Relaxed structures: AsO2

In a sheet of AsO2, one O atom in 16 (site 1 of 3) was replaced by P, Se or Br. All runs used one cell of 24 atoms, in which the atoms and the in-plane lattice relaxed.

A sheet of AsO2, relaxed in r2SCAN (VASP):
24
Lattice="-5.2866 7.2757 0 -5.2866 -7.2757 0 0 0 18.9353" pbc="T T F"
O -6.608 -0.19 6.682
O -1.322 -0.19 6.682
As -6.608 -1.226 7.919
As -1.322 -1.226 7.919
O -7.937 -2.341 8.067
O -5.279 -2.341 8.067
O -2.65 -2.341 8.067
O -5.279 4.935 8.067
As -3.965 -2.279 9.299
As -3.965 4.997 9.299
O -3.965 -4.084 9.431
O -3.965 3.192 9.431
O -6.608 -0.446 9.504
O -1.322 -0.446 9.504
As -6.608 1.359 9.637
As -1.322 1.359 9.637
O -5.294 -5.979 10.869
O -7.923 1.297 10.869
O -5.294 1.297 10.869
O -2.636 1.297 10.869
As -3.965 -4.864 11.017
As -3.965 2.412 11.017
O -3.965 -3.828 12.253
O -3.965 3.448 12.253

A sheet of AsO2, relaxed in PBEsol (VASP):
24
Lattice="-5.3212 7.0714 0 -5.3212 -7.0714 0 0 0 18.9353" pbc="T T F"
O -6.652 -0.031 6.75
O -1.33 -0.031 6.75
As -6.652 -1.179 7.9
As -1.33 -1.179 7.9
O -7.991 -2.315 7.966
O -5.312 -2.315 7.966
O -2.67 -2.315 7.966
O -5.312 4.756 7.966
As -3.991 -2.224 9.217
As -3.991 4.847 9.217
O -3.991 -4.047 9.378
O -3.991 3.025 9.378
O -6.652 -0.511 9.557
O -1.33 -0.511 9.557
As -6.652 1.311 9.719
As -1.33 1.311 9.719
O -5.33 -5.851 10.969
As -3.991 -4.714 11.035
O -7.973 1.221 10.969
O -5.33 1.221 10.969
O -2.652 1.221 10.969
As -3.991 2.357 11.035
O -3.991 -3.566 12.186
O -3.991 3.505 12.186

P substituting for O (site 1 of 3) in a sheet of AsO2, 1 in 16, spin-polarized, relaxed in r2SCAN (VASP):
24
Lattice="-5.048 7.7727 0 -5.048 -7.7727 0 0 0 18.9353" pbc="T T F"
O -6.31 -0.518 5.941
As -6.31 -1.268 7.363
O -7.666 -2.314 7.708
O -4.954 -2.314 7.708
O -1.262 -0.386 7.965
O -2.555 -2.822 8.668
O -5.017 4.95 8.668
O -6.31 -0.226 8.796
As -6.31 1.576 8.842
As -1.262 -1.667 8.984
As -8.423 -2.5 9.328
As -4.197 -2.5 9.328
O -4.54 -4.279 9.403
O -3.032 3.494 9.403
O -7.692 1.514 10.016
O -4.928 1.514 10.016
As -1.262 1.188 10.251
As -3.683 -5.053 10.739
As -3.889 2.72 10.739
P -1.262 -1.007 11.198
O -4.925 -6.076 11.389
O -2.647 1.697 11.389
O -2.988 -3.938 11.691
O -4.584 3.835 11.691

P substituting for O (site 1 of 3) in a sheet of AsO2, 1 in 16, spin-polarized, relaxed in PBEsol (VASP):
24
Lattice="-5.1257 7.4249 0 -5.1257 -7.4249 0 0 0 18.9353" pbc="T T F"
O -6.407 -0.362 5.905
As -6.407 -1.215 7.282
O -7.788 -2.273 7.574
O -5.026 -2.273 7.574
O -1.281 -0.209 8.213
O -2.588 -2.737 8.542
O -5.1 4.688 8.542
O -6.407 -0.278 8.81
As -6.407 1.535 8.945
As -1.281 -1.648 9.052
As -8.567 -2.366 9.217
As -4.247 -2.366 9.217
O -4.626 -4.153 9.362
O -3.063 3.272 9.362
O -7.782 1.392 10.14
O -5.032 1.392 10.14
As -1.281 1.107 10.317
As -3.757 -4.809 10.773
As -3.931 2.616 10.773
P -1.281 -1.107 11.293
O -4.962 -5.839 11.495
O -2.727 1.586 11.495
O -3.086 -3.556 11.599
O -4.603 3.869 11.599

Se substituting for O (site 1 of 3) in a sheet of AsO2, 1 in 16, relaxed in r2SCAN (VASP):
24
Lattice="-5.0247 7.8806 0 -5.0247 -7.8806 0 0 0 18.9353" pbc="T T F"
O -6.281 -0.523 5.978
As -6.281 -1.289 7.392
O -7.633 -2.338 7.729
O -4.928 -2.338 7.729
O -1.256 -0.397 7.92
O -2.541 -2.841 8.671
O -4.996 5.039 8.671
O -6.281 -0.247 8.829
As -1.256 -1.677 8.927
As -6.281 1.553 8.851
O -4.492 -4.35 9.375
As -8.379 -2.557 9.353
As -4.183 -2.557 9.353
O -3.045 3.531 9.375
O -7.67 1.517 10.022
O -4.892 1.517 10.022
As -1.256 1.221 10.272
As -3.656 -5.124 10.725
As -3.881 2.757 10.725
Se -1.256 -1.033 11.171
O -4.936 -6.087 11.395
O -2.601 1.793 11.395
O -2.947 -4.015 11.672
O -4.59 3.866 11.672

Se substituting for O (site 1 of 3) in a sheet of AsO2, 1 in 16, relaxed in PBEsol (VASP):
24
Lattice="-5.0918 7.6982 0 -5.0918 -7.6982 0 0 0 18.9353" pbc="T T F"
O -6.365 -0.364 6.025
As -6.365 -1.251 7.381
O -7.738 -2.319 7.65
O -4.991 -2.319 7.65
O -1.273 -0.274 8.019
O -2.567 -2.802 8.569
O -5.07 4.896 8.569
As -1.273 -1.651 8.924
O -6.365 -0.31 8.909
As -6.365 1.506 8.951
O -4.551 -4.311 9.319
As -8.515 -2.501 9.29
As -4.214 -2.501 9.29
O -3.086 3.387 9.319
O -7.756 1.431 10.14
O -4.974 1.431 10.14
As -1.273 1.179 10.29
As -3.729 -4.998 10.741
As -3.908 2.7 10.741
Se -1.273 -1.089 11.192
O -5 -5.963 11.454
O -2.638 1.735 11.454
O -3.058 -3.778 11.604
O -4.58 3.92 11.604

Br substituting for O (site 1 of 3) in a sheet of AsO2, 1 in 16, spin-polarized, relaxed in r2SCAN (VASP):
24
Lattice="-4.8669 7.9237 0 -4.8669 -7.9237 0 0 0 18.9353" pbc="T T F"
O -6.084 -0.725 5.522
As -6.084 -1.396 6.983
O -7.469 -2.363 7.412
O -4.698 -2.363 7.412
O -6.084 -0.289 8.373
As -6.084 1.481 8.457
O -2.481 -2.271 8.763
O -4.819 5.653 8.763
O -4.21 -4.421 8.912
O -3.091 3.503 8.912
As -7.979 -2.579 9.134
As -4.188 -2.579 9.134
O -7.443 1.396 9.662
O -4.724 1.396 9.662
O -1.217 -0.149 9.929
As -6.084 5.857 10.038
As -3.497 -5.196 10.301
As -3.803 2.728 10.301
O -4.71 -6.007 11.223
O -2.722 -4.057 11.176
O -2.59 1.917 11.223
O -4.578 3.866 11.176
As -1.217 0.77 11.402
Br -1.217 -0.912 13.356

Br substituting for O (site 1 of 3) in a sheet of AsO2, 1 in 16, spin-polarized, relaxed in PBEsol (VASP):
24
Lattice="-4.9058 7.809 0 -4.9058 -7.809 0 0 0 18.9353" pbc="T T F"
O -6.132 -0.609 5.531
As -6.132 -1.372 6.96
O -7.535 -2.36 7.346
O -4.73 -2.36 7.346
O -6.132 -0.333 8.433
As -6.132 1.451 8.534
O -2.493 -2.25 8.684
O -4.865 5.559 8.684
O -4.275 -4.407 8.899
O -3.084 3.402 8.899
As -8.054 -2.537 9.093
As -4.21 -2.537 9.093
O -7.495 1.341 9.756
O -4.77 1.341 9.756
O -1.226 -0.126 9.924
As -6.132 5.723 9.99
As -3.54 -5.106 10.331
As -3.819 2.703 10.331
O -2.761 -3.881 11.124
O -4.598 3.928 11.124
O -4.721 -5.893 11.352
As -1.226 0.748 11.431
O -2.638 1.916 11.352
Br -1.226 -0.984 13.25
